Crystal record: BaSc4O7 (Pmmn)

This crystal was built from BaGa4O7 (Pmn21) by replacing Ga by Sc.

How was it computed?
Structure relaxed by r2SCAN in the program VASP. Also run on that structure: the hybrid HSE06 (VASP). Relaxed separately: PBEsol (VASP).

Computing times, on virtual CPUs of a shared Intel Xeon server
Method | k-points | One run
r2SCAN (VASP) | 2×4×4 | 4.7 min on 8 CPUs
PBEsol (VASP) | 2×4×4 | 3.9 min on 6 CPUs
mBJ (VASP) | 2×4×4 | 7.3 min on 6 CPUs
PBE0 (VASP) | 1×2×2 | 7 min on 8 CPUs
HSE06 (VASP) | 1×2×2 | 6.8 min on 8 CPUs
One run is the wall time to compute the 24-atom cell from scratch, at fixed geometry with those k-points, plus any analysis of its bands, orbitals and charges, which differs between methods.

An atom moved by 0.9 Å as the cell relaxed, so its bonds may not be those that it was built with. The cell's proportions changed by 53% as it relaxed. The HSE06 k-mesh misses a band edge, which was reached by a step of 0.14 eV along the r2SCAN bands. Optical values are for the mean permittivity over polarisations, from direct transitions, broadened by 0.1 eV or more, and lack excitons, local fields and phonons. They have a k-mesh of their own (4×6×6), which can leave them a few per cent off. For HSE06 they come from the transitions of r2SCAN, all moved by the difference between the direct gaps, which can jump by a few tenths of an eV where that gap changes its k-point or its bands. The onset of absorption is not the band gap. In tests on known crystals, it was typically 23% too low in PBEsol and 8% too low in r2SCAN, but 9% too high with the hybrid HSE06. In tests on transparent crystals, the index at 589 nm was typically 11% too high in PBEsol and 6% too high in r2SCAN, and 3 or 4% off with the hybrid HSE06.

Where are the atoms?
The crystal is orthorhombic, Pmmn (No. 59, origin choice 1), with a = 3.943 Å, b = 14.637 Å, c = 6.361 Å. Its sites are O 2a (0, 0, 0.220), 4e (0, 0.3393, 0.615), 4e (0, 0.1057, 0.700), 4e (0, 0.2259, 0.137); Sc 4e (0, 0.1180, 0.376), 4e (0, 0.2316, 0.811); Ba 2b (0, 1/2, 0.130).

What is known of its stability?
At 0 K, the machine-learned potential SevenNet-l3i5 finds no imaginary vibration in a supercell of 48 atoms.

What does the calculation predict?
Property | r2SCAN | HSE06 | PBEsol
Band gap (eV) | 4.61 | 5.61 | 4.07
Formation energy (eV/atom) | −3.637 | n/a | −3.429
Volume per atom (Å³) | 15.30 | n/a | 14.96
Onset of strong absorption (10 per μm), in eV | 5.24 | 6.24 | 4.70
Reflectance at 589 nm (%) | 11.0 | 9.6 | 12.9
Refractive index at 589 nm | 1.99 | 1.90 | 2.12

In r2SCAN the gap is indirect; the valence edge is mainly O p. PBEsol in the program GPAW has no result, as it didn't converge within the allowed steps.